Relaxed structures: La3LuSc2O9

In La3LuSc2O9, every La atom was replaced by Al or Y. Each began in the structure of La3LuSc2O9, and the atoms and the lattice relaxed within its symmetry.

Al3LuSc2O9 (P3m1), relaxed in PBEsol (VASP):
{"group": "P3m1", "cell": {"a": 3.175, "c": 19.76}, "sites": [["Al", "1b", "1/3", "2/3", 0.7345], ["Al", "1c", "2/3", "1/3", 0.2192], ["Al", "1c", "2/3", "1/3", 0.8797], ["Lu", "1b", "1/3", "2/3", 0.0624], ["O", "1a", 0, 0, 0.0117], ["O", "1a", 0, 0, 0.3503], ["O", "1a", 0, 0, 0.6987], ["O", "1b", "1/3", "2/3", 0.2369], ["O", "1b", "1/3", "2/3", 0.5813], ["O", "1b", "1/3", "2/3", 0.8976], ["O", "1c", "2/3", "1/3", 0.1306], ["O", "1c", "2/3", "1/3", 0.4568], ["O", "1c", "2/3", "1/3", 0.7905], ["Sc", "1b", "1/3", "2/3", 0.3943], ["Sc", "1c", "2/3", "1/3", 0.5555]]}

Al3LuSc2O9 (P3m1), relaxed in r2SCAN (VASP):
{"group": "P3m1", "cell": {"a": 3.174, "c": 20.056}, "sites": [["Al", "1b", "1/3", "2/3", 0.7349], ["Al", "1c", "2/3", "1/3", 0.2175], ["Al", "1c", "2/3", "1/3", 0.8779], ["Lu", "1b", "1/3", "2/3", 0.0626], ["O", "1a", 0, 0, 0.0122], ["O", "1a", 0, 0, 0.3515], ["O", "1a", 0, 0, 0.7003], ["O", "1b", "1/3", "2/3", 0.2353], ["O", "1b", "1/3", "2/3", 0.582], ["O", "1b", "1/3", "2/3", 0.8959], ["O", "1c", "2/3", "1/3", 0.1306], ["O", "1c", "2/3", "1/3", 0.4579], ["O", "1c", "2/3", "1/3", 0.7906], ["Sc", "1b", "1/3", "2/3", 0.3953], ["Sc", "1c", "2/3", "1/3", 0.5555]]}

Y3LuSc2O9 (P3m1), relaxed in PBEsol (VASP):
{"group": "P3m1", "cell": {"a": 3.547, "c": 17.001}, "sites": [["Lu", "1b", "1/3", "2/3", 0.087], ["O", "1a", 0, 0, 0.0016], ["O", "1a", 0, 0, 0.3443], ["O", "1a", 0, 0, 0.6537], ["O", "1b", "1/3", "2/3", 0.2211], ["O", "1b", "1/3", "2/3", 0.5465], ["O", "1b", "1/3", "2/3", 0.8773], ["O", "1c", "2/3", "1/3", 0.1221], ["O", "1c", "2/3", "1/3", 0.4523], ["O", "1c", "2/3", "1/3", 0.7775], ["Sc", "1b", "1/3", "2/3", 0.424], ["Sc", "1c", "2/3", "1/3", 0.576], ["Y", "1b", "1/3", "2/3", 0.7399], ["Y", "1c", "2/3", "1/3", 0.2602], ["Y", "1c", "2/3", "1/3", 0.9165]]}

Y3LuSc2O9 (P3m1), relaxed in r2SCAN (VASP):
{"group": "P3m1", "cell": {"a": 3.564, "c": 17.182}, "sites": [["Lu", "1b", "1/3", "2/3", 0.0872], ["O", "1a", 0, 0, 0.002], ["O", "1a", 0, 0, 0.3443], ["O", "1a", 0, 0, 0.6536], ["O", "1b", "1/3", "2/3", 0.221], ["O", "1b", "1/3", "2/3", 0.5462], ["O", "1b", "1/3", "2/3", 0.8777], ["O", "1c", "2/3", "1/3", 0.122], ["O", "1c", "2/3", "1/3", 0.4524], ["O", "1c", "2/3", "1/3", 0.7773], ["Sc", "1b", "1/3", "2/3", 0.424], ["Sc", "1c", "2/3", "1/3", 0.5758], ["Y", "1b", "1/3", "2/3", 0.74], ["Y", "1c", "2/3", "1/3", 0.26], ["Y", "1c", "2/3", "1/3", 0.9166]]}

Y3LuSc2O9 (P3m1), held on the lattice of La3LuSc2O9, relaxed in HSE06 (VASP):
{"group": "P3m1", "cell": {"a": 3.714, "c": 17.59}, "sites": [["Lu", "1b", "1/3", "2/3", 0.0893], ["O", "1a", 0, 0, 0.0009], ["O", "1a", 0, 0, 0.3438], ["O", "1a", 0, 0, 0.6538], ["O", "1b", "1/3", "2/3", 0.2217], ["O", "1b", "1/3", "2/3", 0.5449], ["O", "1b", "1/3", "2/3", 0.8781], ["O", "1c", "2/3", "1/3", 0.1217], ["O", "1c", "2/3", "1/3", 0.4542], ["O", "1c", "2/3", "1/3", 0.7768], ["Sc", "1b", "1/3", "2/3", 0.4269], ["Sc", "1c", "2/3", "1/3", 0.5735], ["Y", "1b", "1/3", "2/3", 0.7426], ["Y", "1c", "2/3", "1/3", 0.2578], ["Y", "1c", "2/3", "1/3", 0.9141]]}

Y3LuSc2O9 (P3m1), held on the lattice of La3LuSc2O9, relaxed in PBEsol (VASP):
{"group": "P3m1", "cell": {"a": 3.704, "c": 17.311}, "sites": [["Lu", "1b", "1/3", "2/3", 0.0893], ["O", "1a", 0, 0, 0.0012], ["O", "1a", 0, 0, 0.3436], ["O", "1a", 0, 0, 0.6536], ["O", "1b", "1/3", "2/3", 0.2214], ["O", "1b", "1/3", "2/3", 0.5455], ["O", "1b", "1/3", "2/3", 0.878], ["O", "1c", "2/3", "1/3", 0.1215], ["O", "1c", "2/3", "1/3", 0.4534], ["O", "1c", "2/3", "1/3", 0.7768], ["Sc", "1b", "1/3", "2/3", 0.4264], ["Sc", "1c", "2/3", "1/3", 0.5741], ["Y", "1b", "1/3", "2/3", 0.7423], ["Y", "1c", "2/3", "1/3", 0.2582], ["Y", "1c", "2/3", "1/3", 0.9147]]}

Y3LuSc2O9 (P3m1), held on the lattice of La3LuSc2O9, relaxed in r2SCAN (VASP):
{"group": "P3m1", "cell": {"a": 3.722, "c": 17.556}, "sites": [["Lu", "1b", "1/3", "2/3", 0.0895], ["O", "1a", 0, 0, 0.0016], ["O", "1a", 0, 0, 0.3435], ["O", "1a", 0, 0, 0.6534], ["O", "1b", "1/3", "2/3", 0.2212], ["O", "1b", "1/3", "2/3", 0.545], ["O", "1b", "1/3", "2/3", 0.8784], ["O", "1c", "2/3", "1/3", 0.1214], ["O", "1c", "2/3", "1/3", 0.4536], ["O", "1c", "2/3", "1/3", 0.7766], ["Sc", "1b", "1/3", "2/3", 0.4265], ["Sc", "1c", "2/3", "1/3", 0.5738], ["Y", "1b", "1/3", "2/3", 0.7424], ["Y", "1c", "2/3", "1/3", 0.258], ["Y", "1c", "2/3", "1/3", 0.915]]}
